Relaxed structures: NbAl

In NbAl, every Nb atom was replaced by Ti, Ta or W. Each began in the structure of NbAl, and the atoms and the lattice relaxed within its symmetry.

NbAl (Cmmm), relaxed in WC (ABINIT):
{"group": "Cmmm", "cell": {"a": 3.689, "b": 4.23, "c": 4.227}, "sites": [["Al", "2a", 0, 0, 0], ["Nb", "2c", 0, 0.5, 0.5]]}

TaAl (Cmmm), relaxed in r2SCAN (VASP):
{"group": "Cmmm", "cell": {"a": 3.798, "b": 4.161, "c": 4.19}, "sites": [["Al", "2a", 0, 0, 0], ["Ta", "2c", 0, 0.5, 0.5]]}

TaAl (Cmmm), relaxed in WC (ABINIT):
{"group": "Cmmm", "cell": {"a": 3.737, "b": 4.187, "c": 4.203}, "sites": [["Al", "2a", 0, 0, 0], ["Ta", "2c", 0, 0.5, 0.5]]}

WAl (Cmmm), unstable to distortion according to a learned potential, relaxed in WC (ABINIT):
{"group": "Cmmm", "cell": {"a": 3.258, "b": 4.362, "c": 4.269}, "sites": [["Al", "2a", 0, 0, 0], ["W", "2c", 0, 0.5, 0.5]]}

WAl (Cmmm), held on the lattice of NbAl, relaxed in r2SCAN (VASP):
{"group": "Cmmm", "cell": {"a": 3.732, "b": 4.224, "c": 4.224}, "sites": [["Al", "2a", 0, 0, 0], ["W", "2c", 0, 0.5, 0.5]]}

WAl (Cmmm), held on the lattice of NbAl, relaxed in PBEsol (VASP):
{"group": "Cmmm", "cell": {"a": 3.673, "b": 4.229, "c": 4.22}, "sites": [["Al", "2a", 0, 0, 0], ["W", "2c", 0, 0.5, 0.5]]}

WAl (Cmmm), held on the lattice of NbAl, relaxed in WC (ABINIT):
{"group": "Cmmm", "cell": {"a": 3.689, "b": 4.229, "c": 4.227}, "sites": [["Al", "2a", 0, 0, 0], ["W", "2c", 0, 0.5, 0.5]]}
